Relaxed structures: BSb

In BSb, a fraction x of the B atoms was replaced by Al. Every composition used one cell of 8 atoms with 4 of these sites, and the atoms and the lattice relaxed.

BSb (F-43m), relaxed in PBE:
{"group": "F-43m", "cell": {"a": 5.273}, "sites": [["B", "4c", 0.25, 0.25, 0.25], ["Sb", "4a", 0, 0, 0]]}

AlB3Sb4 (P-43m), relaxed in PBE:
{"group": "P-43m", "cell": {"a": 5.535}, "sites": [["Al", "1b", 0.5, 0.5, 0.5], ["B", "3d", 0, 0, 0.5], ["Sb", "4e", 0.2343, 0.2343, 0.2343]]}

Al3BSb4 (P-43m), relaxed in PBE:
{"group": "P-43m", "cell": {"a": 5.996}, "sites": [["Al", "3c", 0, 0.5, 0.5], ["B", "1a", 0, 0, 0], ["Sb", "4e", 0.2288, 0.2288, 0.7712]]}
